Relaxed structures: V4In2CN

In V4In2CN, one N atom in 4 was replaced by B, O or P. All runs used one cell of 32 atoms, in which the atoms and the lattice relaxed.

V4In2CN (P-3m1), relaxed in r2SCAN+SOC:
{"group": "P-3m1", "cell": {"a": 3.007, "c": 13.41}, "sites": [["C", "1a", 0, 0, 0], ["In", "2d", "1/3", "2/3", 0.7484], ["N", "1b", 0, 0, 0.5], ["V", "2d", "1/3", "2/3", 0.0782], ["V", "2d", "1/3", "2/3", 0.425]]}

V4In2CN (P-3m1), relaxed in HSE12s (doubtful: the cells may differ in a second way, such as a distortion that only some of them made, so their differences needn't come from the stated change):
{"group": "P-3m1", "cell": {"a": 3.072, "c": 12.871}, "sites": [["C", "1a", 0, 0, 0], ["In", "2d", "1/3", "2/3", 0.7469], ["N", "1b", 0, 0, 0.5], ["V", "2d", "1/3", "2/3", 0.0737], ["V", "2d", "1/3", "2/3", 0.4334]]}

B substituting for N in V4In2CN (P-3m1), 1 in 4, relaxed in r2SCAN:
{"group": "P-3m1", "cell": {"a": 6.018, "c": 13.475}, "sites": [["B", "1b", 0, 0, 0.5], ["C", "1a", 0, 0, 0], ["C", "3e", 0, 0.5, 0], ["In", "2d", "1/3", "2/3", 0.7519], ["In", "6i", 0.1666, 0.3332, 0.2514], ["N", "3f", 0, 0.5, 0.5], ["V", "2d", "1/3", "2/3", 0.0775], ["V", "2d", "1/3", "2/3", 0.4233], ["V", "6i", 0.1662, 0.3324, 0.9221], ["V", "6i", 0.1715, 0.3429, 0.577]]}

B substituting for N in V4In2CN (P-3m1), 1 in 4, relaxed in PBEsol:
{"group": "P-3m1", "cell": {"a": 5.977, "c": 13.389}, "sites": [["B", "1b", 0, 0, 0.5], ["C", "1a", 0, 0, 0], ["C", "3e", 0, 0.5, 0], ["In", "2d", "1/3", "2/3", 0.752], ["In", "6i", 0.1666, 0.3332, 0.2513], ["N", "3f", 0, 0.5, 0.5], ["V", "2d", "1/3", "2/3", 0.0779], ["V", "2d", "1/3", "2/3", 0.4235], ["V", "6i", 0.1663, 0.3326, 0.9218], ["V", "6i", 0.1717, 0.3435, 0.5774]]}

B substituting for N in V4In2CN (P-3m1), 1 in 4, relaxed in r2SCAN+SOC:
{"group": "P-3m1", "cell": {"a": 6.018, "c": 13.47}, "sites": [["B", "1b", 0, 0, 0.5], ["C", "1a", 0, 0, 0], ["C", "3e", 0, 0.5, 0], ["In", "2d", "1/3", "2/3", 0.7519], ["In", "6i", 0.1666, 0.3332, 0.2514], ["N", "3f", 0, 0.5, 0.5], ["V", "2d", "1/3", "2/3", 0.0775], ["V", "2d", "1/3", "2/3", 0.4233], ["V", "6i", 0.1662, 0.3324, 0.9221], ["V", "6i", 0.1715, 0.3429, 0.577]]}

B substituting for N in V4In2CN (P-3m1), 1 in 4, relaxed in HSE06:
{"group": "P-3m1", "cell": {"a": 5.986, "c": 13.381}, "sites": [["B", "1b", 0, 0, 0.5], ["C", "1a", 0, 0, 0], ["C", "3e", 0, 0.5, 0], ["In", "2d", "1/3", "2/3", 0.7525], ["In", "6i", 0.1666, 0.3332, 0.2518], ["N", "3f", 0, 0.5, 0.5], ["V", "2d", "1/3", "2/3", 0.0769], ["V", "2d", "1/3", "2/3", 0.4241], ["V", "6i", 0.1659, 0.3318, 0.9226], ["V", "6i", 0.1721, 0.3442, 0.5761]]}

O substituting for N in V4In2CN (P-3m1), 1 in 4, relaxed in r2SCAN:
{"group": "P-3m1", "cell": {"a": 6.041, "c": 13.35}, "sites": [["C", "1a", 0, 0, 0], ["C", "3e", 0, 0.5, 0], ["In", "2d", "1/3", "2/3", 0.748], ["In", "6i", 0.1667, 0.3333, 0.2518], ["N", "3f", 0, 0.5, 0.5], ["O", "1b", 0, 0, 0.5], ["V", "2d", "1/3", "2/3", 0.0781], ["V", "2d", "1/3", "2/3", 0.426], ["V", "6i", 0.1667, 0.3334, 0.922], ["V", "6i", 0.1698, 0.3396, 0.5747]]}

O substituting for N in V4In2CN (P-3m1), 1 in 4, relaxed in PBEsol:
{"group": "P-3m1", "cell": {"a": 5.994, "c": 13.279}, "sites": [["C", "1a", 0, 0, 0], ["C", "3e", 0, 0.5, 0], ["In", "2d", "1/3", "2/3", 0.7481], ["In", "6i", 0.1667, 0.3333, 0.2517], ["N", "3f", 0, 0.5, 0.5], ["O", "1b", 0, 0, 0.5], ["V", "2d", "1/3", "2/3", 0.0784], ["V", "2d", "1/3", "2/3", 0.4254], ["V", "6i", 0.1667, 0.3334, 0.9216], ["V", "6i", 0.1694, 0.3388, 0.5749]]}

O substituting for N in V4In2CN (P-3m1), 1 in 4, relaxed in r2SCAN+SOC:
{"group": "P-3m1", "cell": {"a": 6.041, "c": 13.346}, "sites": [["C", "1a", 0, 0, 0], ["C", "3e", 0, 0.5, 0], ["In", "2d", "1/3", "2/3", 0.748], ["In", "6i", 0.1667, 0.3333, 0.2518], ["N", "3f", 0, 0.5, 0.5], ["O", "1b", 0, 0, 0.5], ["V", "2d", "1/3", "2/3", 0.0781], ["V", "2d", "1/3", "2/3", 0.426], ["V", "6i", 0.1667, 0.3334, 0.922], ["V", "6i", 0.1698, 0.3395, 0.5748]]}

O substituting for N in V4In2CN (P-3m1), 1 in 4, relaxed in HSE12s (doubtful: the cells may differ in a second way, such as a distortion that only some of them made, so their differences needn't come from the stated change):
{"group": "P-3m1", "cell": {"a": 6.162, "c": 12.839}, "sites": [["C", "1a", 0, 0, 0], ["C", "3e", 0, 0.5, 0], ["In", "2d", "1/3", "2/3", 0.7448], ["In", "6i", 0.1662, 0.3325, 0.2528], ["N", "3f", 0, 0.5, 0.5], ["O", "1b", 0, 0, 0.5], ["V", "2d", "1/3", "2/3", 0.0732], ["V", "2d", "1/3", "2/3", 0.4313], ["V", "6i", 0.1668, 0.3336, 0.9268], ["V", "6i", 0.1673, 0.3346, 0.5655]]}

O substituting for N in V4In2CN (P-3m1), 1 in 4, relaxed in HSE06 (doubtful: the cells may differ in a second way, such as a distortion that only some of them made, so their differences needn't come from the stated change):
{"group": "P-3m1", "cell": {"a": 6.173, "c": 12.866}, "sites": [["C", "1a", 0, 0, 0], ["C", "3e", 0, 0.5, 0], ["In", "2d", "1/3", "2/3", 0.7453], ["In", "6i", 0.1663, 0.3326, 0.2529], ["N", "3f", 0, 0.5, 0.5], ["O", "1b", 0, 0, 0.5], ["V", "2d", "1/3", "2/3", 0.074], ["V", "2d", "1/3", "2/3", 0.431], ["V", "6i", 0.1667, 0.3334, 0.926], ["V", "6i", 0.1676, 0.3352, 0.5664]]}

P substituting for N in V4In2CN (P-3m1), 1 in 4, relaxed in r2SCAN:
{"group": "P-3m1", "cell": {"a": 6.15, "c": 13.342}, "sites": [["C", "1a", 0, 0, 0], ["C", "3e", 0, 0.5, 0], ["In", "2d", "1/3", "2/3", 0.7571], ["In", "6i", 0.1675, 0.335, 0.2503], ["N", "3f", 0, 0.5, 0.5], ["P", "1b", 0, 0, 0.5], ["V", "2d", "1/3", "2/3", 0.0742], ["V", "2d", "1/3", "2/3", 0.4247], ["V", "6i", 0.1659, 0.3317, 0.9252], ["V", "6i", 0.1842, 0.3683, 0.5792]]}

P substituting for N in V4In2CN (P-3m1), 1 in 4, relaxed in PBEsol:
{"group": "P-3m1", "cell": {"a": 6.073, "c": 13.341}, "sites": [["C", "1a", 0, 0, 0], ["C", "3e", 0, 0.5, 0], ["In", "2d", "1/3", "2/3", 0.7565], ["In", "6i", 0.1673, 0.3345, 0.2505], ["N", "3f", 0, 0.5, 0.5], ["P", "1b", 0, 0, 0.5], ["V", "2d", "1/3", "2/3", 0.0764], ["V", "2d", "1/3", "2/3", 0.4242], ["V", "6i", 0.1659, 0.3319, 0.9233], ["V", "6i", 0.1837, 0.3674, 0.5799]]}

P substituting for N in V4In2CN (P-3m1), 1 in 4, relaxed in r2SCAN+SOC:
{"group": "P-3m1", "cell": {"a": 6.15, "c": 13.337}, "sites": [["C", "1a", 0, 0, 0], ["C", "3e", 0, 0.5, 0], ["In", "2d", "1/3", "2/3", 0.7571], ["In", "6i", 0.1675, 0.335, 0.2503], ["N", "3f", 0, 0.5, 0.5], ["P", "1b", 0, 0, 0.5], ["V", "2d", "1/3", "2/3", 0.0742], ["V", "2d", "1/3", "2/3", 0.4247], ["V", "6i", 0.1659, 0.3317, 0.9252], ["V", "6i", 0.1842, 0.3683, 0.5792]]}

P substituting for N in V4In2CN (P-3m1), 1 in 4, relaxed in HSE12s (doubtful: the cells may differ in a second way, such as a distortion that only some of them made, so their differences needn't come from the stated change):
{"group": "P-3m1", "cell": {"a": 6.127, "c": 13.189}, "sites": [["C", "1a", 0, 0, 0], ["C", "3e", 0, 0.5, 0], ["In", "2d", "1/3", "2/3", 0.7588], ["In", "6i", 0.1673, 0.3347, 0.251], ["N", "3f", 0, 0.5, 0.5], ["P", "1b", 0, 0, 0.5], ["V", "2d", "1/3", "2/3", 0.0717], ["V", "2d", "1/3", "2/3", 0.4255], ["V", "6i", 0.1654, 0.3308, 0.9271], ["V", "6i", 0.1856, 0.3712, 0.577]]}

P substituting for N in V4In2CN (P-3m1), 1 in 4, relaxed in HSE06:
{"group": "P-3m1", "cell": {"a": 6.136, "c": 13.21}, "sites": [["C", "1a", 0, 0, 0], ["C", "3e", 0, 0.5, 0], ["In", "2d", "1/3", "2/3", 0.7581], ["In", "6i", 0.1676, 0.3351, 0.2507], ["N", "3f", 0, 0.5, 0.5], ["P", "1b", 0, 0, 0.5], ["V", "2d", "1/3", "2/3", 0.0724], ["V", "2d", "1/3", "2/3", 0.4251], ["V", "6i", 0.1656, 0.3312, 0.9265], ["V", "6i", 0.1848, 0.3696, 0.5781]]}
